Relaxed structures: MnFe2PtNi4

In MnFe2PtNi4, every Fe atom was replaced by Co, Ru or Pd. Each began in the structure of MnFe2PtNi4, and the atoms and the lattice relaxed within its symmetry.

MnFe2PtNi4 (P4/mmm), spin-polarized, relaxed in LDA (our DFT code):
{"group": "P4/mmm", "cell": {"a": 3.515, "c": 7.107}, "sites": [["Fe", "1a", 0, 0, 0], ["Fe", "1b", 0, 0, 0.5], ["Mn", "1c", 0.5, 0.5, 0], ["Ni", "4i", 0, 0.5, 0.2399], ["Pt", "1d", 0.5, 0.5, 0.5]]}

MnFe2PtNi4 (P4/mmm), spin-polarized, relaxed in r2SCAN (our DFT code):
{"group": "P4/mmm", "cell": {"a": 3.69, "c": 7.074}, "sites": [["Fe", "1a", 0, 0, 0], ["Fe", "1b", 0, 0, 0.5], ["Mn", "1c", 0.5, 0.5, 0], ["Ni", "4i", 0, 0.5, 0.2434], ["Pt", "1d", 0.5, 0.5, 0.5]]}

MnCo2PtNi4 (P4/mmm), spin-polarized, relaxed in LDA (our DFT code):
{"group": "P4/mmm", "cell": {"a": 3.486, "c": 7.112}, "sites": [["Co", "1a", 0, 0, 0], ["Co", "1b", 0, 0, 0.5], ["Mn", "1c", 0.5, 0.5, 0], ["Ni", "4i", 0, 0.5, 0.2413], ["Pt", "1d", 0.5, 0.5, 0.5]]}

MnCo2PtNi4 (P4/mmm), spin-polarized, relaxed in r2SCAN (our DFT code):
{"group": "P4/mmm", "cell": {"a": 3.571, "c": 7.323}, "sites": [["Co", "1a", 0, 0, 0], ["Co", "1b", 0, 0, 0.5], ["Mn", "1c", 0.5, 0.5, 0], ["Ni", "4i", 0, 0.5, 0.2486], ["Pt", "1d", 0.5, 0.5, 0.5]]}

MnRu2PtNi4 (P4/mmm), spin-polarized, relaxed in LDA (our DFT code):
{"group": "P4/mmm", "cell": {"a": 3.611, "c": 7.095}, "sites": [["Mn", "1c", 0.5, 0.5, 0], ["Ni", "4i", 0, 0.5, 0.2433], ["Pt", "1d", 0.5, 0.5, 0.5], ["Ru", "1a", 0, 0, 0], ["Ru", "1b", 0, 0, 0.5]]}

MnRu2PtNi4 (P4/mmm), spin-polarized, relaxed in r2SCAN (our DFT code) (doubtful):
{"group": "P4/mmm", "cell": {"a": 3.726, "c": 7.297}, "sites": [["Mn", "1c", 0.5, 0.5, 0], ["Ni", "4i", 0, 0.5, 0.2503], ["Pt", "1d", 0.5, 0.5, 0.5], ["Ru", "1a", 0, 0, 0], ["Ru", "1b", 0, 0, 0.5]]}

MnPd2PtNi4 (P4/mmm), spin-polarized, relaxed in LDA (our DFT code):
{"group": "P4/mmm", "cell": {"a": 3.68, "c": 7.073}, "sites": [["Mn", "1c", 0.5, 0.5, 0], ["Ni", "4i", 0, 0.5, 0.2441], ["Pd", "1a", 0, 0, 0], ["Pd", "1b", 0, 0, 0.5], ["Pt", "1d", 0.5, 0.5, 0.5]]}

MnPd2PtNi4 (P4/mmm), spin-polarized, relaxed in r2SCAN (our DFT code):
{"group": "P4/mmm", "cell": {"a": 3.76, "c": 7.26}, "sites": [["Mn", "1c", 0.5, 0.5, 0], ["Ni", "4i", 0, 0.5, 0.2495], ["Pd", "1a", 0, 0, 0], ["Pd", "1b", 0, 0, 0.5], ["Pt", "1d", 0.5, 0.5, 0.5]]}

MnRu2PtNi4 (P4/mmm), held on the lattice of MnFe2PtNi4, spin-polarized, relaxed in PBEsol (VASP):
{"group": "P4/mmm", "cell": {"a": 3.574, "c": 7.179}, "sites": [["Mn", "1c", 0.5, 0.5, 0], ["Ni", "4i", 0, 0.5, 0.244], ["Pt", "1d", 0.5, 0.5, 0.5], ["Ru", "1a", 0, 0, 0], ["Ru", "1b", 0, 0, 0.5]]}

MnRu2PtNi4 (P4/mmm), held on the lattice of MnFe2PtNi4, spin-polarized, relaxed in LDA (our DFT code):
{"group": "P4/mmm", "cell": {"a": 3.515, "c": 7.106}, "sites": [["Mn", "1c", 0.5, 0.5, 0], ["Ni", "4i", 0, 0.5, 0.2424], ["Pt", "1d", 0.5, 0.5, 0.5], ["Ru", "1a", 0, 0, 0], ["Ru", "1b", 0, 0, 0.5]]}

MnRu2PtNi4 (P4/mmm), held on the lattice of MnFe2PtNi4, spin-polarized, relaxed in r2SCAN (our DFT code) (doubtful):
{"group": "P4/mmm", "cell": {"a": 3.689, "c": 7.076}, "sites": [["Mn", "1c", 0.5, 0.5, 0], ["Ni", "4i", 0, 0.5, 0.2479], ["Pt", "1d", 0.5, 0.5, 0.5], ["Ru", "1a", 0, 0, 0], ["Ru", "1b", 0, 0, 0.5]]}
